Hf2Ni4ZnIn (P-3m1)

The starting structure is a calculated one from the Open Quantum Materials Database.

How was it computed?
r2SCAN: meta-GGA DFT (our DFT code), gave the structure
HSE06: hybrid DFT (our DFT code), at the r2SCAN geometry
PBEsol: plane-wave DFT (our DFT code), relaxed for itself
MACE-MPA-0: machine-learned potential, relaxed for itself

Computing times, on virtual CPUs of a shared AMD EPYC server
Method | k-points | One run
r2SCAN (our DFT code) | 11×11×5 | 90 s on 1 CPU
r2SCAN (VASP) | 11×11×5 | not given
PBEsol (our DFT code) | 11×11×5 | 61 s on 1 CPU
r2SCAN (our DFT code, second run) | 11×11×5 | 96 s on 2 CPUs
HSE06 (our DFT code) | 10×10×5 | 56 s on 12 CPUs
MACE-MPA-0 | n/a | under 1 s on 1 CPU
One run is the wall time to compute the 8-atom cell from scratch, at fixed geometry with those k-points, plus any analysis of its bands, orbitals and charges, which differs between methods.

The properties listed below are for a state with no moment on Ni. HSE06 tends to make a metal's bands too wide and its moments too large, so a GGA is often nearer to measurement. The density of states is a broadened average over interpolated bands, and can be 20% or more from the value at the Fermi level itself.

What does the calculation predict?
Property | Method and value
Formation energy (eV/atom) | r2SCAN gives −0.399, PBEsol gives −0.411, MACE-MPA-0 gives −0.407
Volume per atom (Å³) | r2SCAN gives 14.89, PBEsol gives 14.67, MACE-MPA-0 gives 15.23
Bulk modulus (GPa) | PBEsol gives 162, MACE-MPA-0 gives 146
Density of states at E_F (states/eV per atom) | r2SCAN gives 0.65, HSE06 gives 0.54, PBEsol gives 0.68
Shear modulus (GPa) | PBEsol gives 56, MACE-MPA-0 gives 56
Debye temperature from elasticity (K) | PBEsol gives 309, MACE-MPA-0 gives 310

It has no band gap in r2SCAN. It has none in HSE06 either.

What is known of its stability?
At 0 K, PBEsol finds no imaginary vibration at the zone centre.

Where are the atoms?
The crystal is trigonal (P-3m1). Its primitive cell in extended XYZ format, in Å:
8
Lattice="4.1619 0 0 -2.0809 3.6043 0 0 0 7.939" pbc="T T T"
Ni 0 2.403 4.74
Ni 2.081 1.201 3.199
Ni 0 2.403 7.266
Ni 2.081 1.201 0.673
Zn 0 0 0
In 0 0 3.97
Hf 0 2.403 1.92
Hf 2.081 1.201 6.019